Relaxed structures: AgAlO2

Biaxial strain was applied to AgAlO2 in the (001) plane. Positive strain is tensile. The atoms and the rest of the lattice relaxed, so that the only stress is the imposed one.

AgAlO2 (Pna21), relaxed in r2SCAN (VASP):
{"group": "Pna2_1", "cell": {"a": 5.391, "b": 6.969, "c": 5.421}, "sites": [["Ag", "4a", 0.0532, 0.1359, 0.0041], ["Al", "4a", 0.0649, 0.6245, 0.0035], ["O", "4a", 0.0312, 0.5677, 0.3175], ["O", "4a", 0.1208, 0.1732, 0.4397]]}

AgAlO2 (Pna21), -1% biaxial strain in the (001) plane, relaxed in r2SCAN (VASP):
{"group": "Pna2_1", "cell": {"a": 5.338, "b": 6.899, "c": 5.476}, "sites": [["Ag", "4a", 0.0573, 0.1414, 0.0085], ["Al", "4a", 0.068, 0.624, 0.0027], ["O", "4a", 0.0311, 0.5657, 0.3129], ["O", "4a", 0.1142, 0.1694, 0.4406]]}

AgAlO2 (Pna21), -1% biaxial strain in the (001) plane, relaxed in PBEsol (VASP):
{"group": "Pna2_1", "cell": {"a": 5.297, "b": 6.824, "c": 5.499}, "sites": [["Ag", "4a", 0.0617, 0.1484, 0.0143], ["Al", "4a", 0.0739, 0.6233, 0.0009], ["O", "4a", 0.034, 0.5675, 0.3119], ["O", "4a", 0.1033, 0.163, 0.4377]]}

AgAlO2 (Pna21), -0.5% biaxial strain in the (001) plane, relaxed in r2SCAN (VASP):
{"group": "Pna2_1", "cell": {"a": 5.365, "b": 6.933, "c": 5.449}, "sites": [["Ag", "4a", 0.0552, 0.1388, 0.0063], ["Al", "4a", 0.0665, 0.6243, 0.0031], ["O", "4a", 0.0312, 0.5667, 0.3152], ["O", "4a", 0.1174, 0.1712, 0.4403]]}

AgAlO2 (Pna21), -0.5% biaxial strain in the (001) plane, relaxed in PBEsol (VASP):
{"group": "Pna2_1", "cell": {"a": 5.324, "b": 6.859, "c": 5.473}, "sites": [["Ag", "4a", 0.0597, 0.1465, 0.012], ["Al", "4a", 0.0728, 0.6238, 0.0013], ["O", "4a", 0.0342, 0.5679, 0.3138], ["O", "4a", 0.1059, 0.1645, 0.4377]]}

AgAlO2 (Pna21), +0.5% biaxial strain in the (001) plane, relaxed in r2SCAN (VASP):
{"group": "Pna2_1", "cell": {"a": 5.419, "b": 7.003, "c": 5.391}, "sites": [["Ag", "4a", 0.0509, 0.1321, 0.0015], ["Al", "4a", 0.0628, 0.6247, 0.0039], ["O", "4a", 0.0312, 0.5692, 0.3205], ["O", "4a", 0.1249, 0.1756, 0.4389]]}

AgAlO2 (Pna21), +0.5% biaxial strain in the (001) plane, relaxed in PBEsol (VASP):
{"group": "Pna2_1", "cell": {"a": 5.377, "b": 6.928, "c": 5.42}, "sites": [["Ag", "4a", 0.0555, 0.1416, 0.0071], ["Al", "4a", 0.07, 0.6245, 0.0021], ["O", "4a", 0.0343, 0.5692, 0.3182], ["O", "4a", 0.1118, 0.1678, 0.4374]]}

AgAlO2 (Pna21), +1% biaxial strain in the (001) plane, relaxed in r2SCAN (VASP):
{"group": "Pna2_1", "cell": {"a": 5.446, "b": 7.038, "c": 5.358}, "sites": [["Ag", "4a", 0.0483, 0.1281, 0.9991], ["Al", "4a", 0.0607, 0.6248, 0.0044], ["O", "4a", 0.0312, 0.5708, 0.3235], ["O", "4a", 0.1292, 0.178, 0.4378]]}

AgAlO2 (Pna21), +1% biaxial strain in the (001) plane, relaxed in PBEsol (VASP):
{"group": "Pna2_1", "cell": {"a": 5.404, "b": 6.962, "c": 5.391}, "sites": [["Ag", "4a", 0.0529, 0.1381, 0.0043], ["Al", "4a", 0.0682, 0.6247, 0.0027], ["O", "4a", 0.0344, 0.5704, 0.321], ["O", "4a", 0.1156, 0.17, 0.4368]]}

AgAlO2 (Pna21), +1% biaxial strain in the (001) plane, other dimensions held, relaxed in r2SCAN (VASP):
{"group": "Pna2_1", "cell": {"a": 5.446, "b": 7.038, "c": 5.42}, "sites": [["Ag", "4a", 0.0525, 0.1321, 0.0016], ["Al", "4a", 0.0622, 0.6247, 0.004], ["O", "4a", 0.0305, 0.5684, 0.3195], ["O", "4a", 0.1262, 0.1762, 0.4397]]}

AgAlO2 (Pna21), +1% biaxial strain in the (001) plane, other dimensions held, relaxed in PBEsol (VASP):
{"group": "Pna2_1", "cell": {"a": 5.404, "b": 6.962, "c": 5.447}, "sites": [["Ag", "4a", 0.056, 0.1407, 0.0069], ["Al", "4a", 0.0686, 0.6244, 0.0023], ["O", "4a", 0.0336, 0.5692, 0.3181], ["O", "4a", 0.1143, 0.1691, 0.4375]]}
